Computed properties of PdAu3Cu2In3 (P-62m)

The starting structure is a calculated one from the Alexandria database (agm004504448).

Our DFT code relaxed the cell in r2SCAN, with our DFT code's soft PAW datasets, plane waves to 500 eV, Gaussian smearing of 0.1 eV. A copy was also relaxed with PBEsol (our DFT code) and the machine-learned potential PET-MAD-S 1.6.

Computing times, on virtual CPUs of a shared AMD EPYC server
Method | k-points | One run
r2SCAN (our DFT code) | 5×5×11 | 70 s on 1 CPU
r2SCAN (VASP) | 5×5×11 | not given
PBEsol (our DFT code) | 5×5×11 | 47 s on 1 CPU
r2SCAN+SOC (our DFT code) | 5×5×11 | 1.7 min on 2 CPUs
HSE06 (our DFT code) | 5×5×10 | 55 s on 8 CPUs
PET-MAD-S 1.6 | n/a | under 1 s on 1 CPU
One run is the wall time to compute the 9-atom cell from scratch, at fixed geometry with those k-points, plus any analysis of its bands, orbitals and charges, which differs between methods.

The density of states is a broadened average over interpolated bands, and can be 20% or more from the value at the Fermi level itself.

The crystal is hexagonal (P-62m). Its primitive cell in JSON:
{"lattice_angstrom": [[7.6269, 0.0, 0.0], [-3.8134, 6.6051, 0.0], [0.0, 0.0, 3.0843]], "species": ["Cu", "Cu", "Pd", "In", "In", "In", "Au", "Au", "Au"], "fractional": [[0.6667, 0.3333, 0.5], [0.3333, 0.6667, 0.5], [0.0, 0.0, 0.0], [0.0, 0.2929, 0.5], [0.2929, 0.0, 0.5], [0.7071, 0.7071, 0.5], [0.0, 0.6099, 0.0], [0.6099, 0.0, 0.0], [0.3901, 0.3901, 0.0]]}

Property | Method and value
Formation energy (eV/atom) | r2SCAN gives −0.161, PBEsol gives −0.151, PET-MAD-S 1.6 gives −0.155
Volume per atom (Å³) | r2SCAN gives 17.26, PBEsol gives 16.84, PET-MAD-S 1.6 gives 17.31
Bulk modulus (GPa) | PBEsol gives 125, PET-MAD-S 1.6 gives 94
Density of states at E_F (states/eV per atom) | r2SCAN gives 0.34, PBEsol gives 0.36
Highest phonon at Γ (cm⁻¹) | PBEsol gives 198, PET-MAD-S 1.6 gives 194

It has no band gap in r2SCAN. It has none in HSE06 either.

At 0 K, PET-MAD-S 1.6 finds a vibration that is very soft or unstable.